Relaxed structures: PdNiGe

Films of PdNiGe with (001) faces were cut to different thicknesses. Each has the bulk's composition, and bare surfaces. Indices refer to the conventional cell of the ordered crystal (P4/nmm). The in-plane lattice was held at the bulk's, and all atoms relaxed.

The (001) surface of PdNiGe (P4/nmm), 6.3 Å film, relaxed in PBE (Quantum ESPRESSO):
6
Lattice="3.6374 0 0 0 3.6374 0 0 0 17.5387" pbc="T T F"
Pd 1.819 0 6.703
Ge 0 1.819 7.131
Ni 0 0 8.769
Ni 1.819 1.819 8.769
Ge 1.819 0 10.408
Pd 0 1.819 10.835

The (001) surface of PdNiGe (P4/nmm), 12.6 Å film, relaxed in PBE (Quantum ESPRESSO):
12
Lattice="3.6374 0 0 0 3.6374 0 0 0 23.8398" pbc="T T F"
Pd 1.819 0 6.695
Ge 0 1.819 7.12
Ni 0 0 8.764
Ni 1.819 1.819 8.764
Ge 1.819 0 10.307
Pd 0 1.819 11.04
Pd 1.819 0 12.799
Ge 0 1.819 13.533
Ni 0 0 15.076
Ni 1.819 1.819 15.076
Ge 1.819 0 16.719
Pd 0 1.819 17.145

The (001) surface of PdNiGe (P4/nmm), 18.9 Å film, relaxed in PBE (Quantum ESPRESSO):
18
Lattice="3.6374 0 0 0 3.6374 0 0 0 30.1409" pbc="T T F"
Pd 1.819 0 6.696
Ge 0 1.819 7.119
Ni 0 0 8.764
Ni 1.819 1.819 8.764
Ge 1.819 0 10.304
Pd 0 1.819 11.042
Pd 1.819 0 12.801
Ge 0 1.819 13.524
Ni 0 0 15.07
Ni 1.819 1.819 15.07
Ge 1.819 0 16.616
Pd 0 1.819 17.34
Pd 1.819 0 19.099
Ge 0 1.819 19.836
Ni 0 0 21.377
Ni 1.819 1.819 21.377
Ge 1.819 0 23.022
Pd 0 1.819 23.445
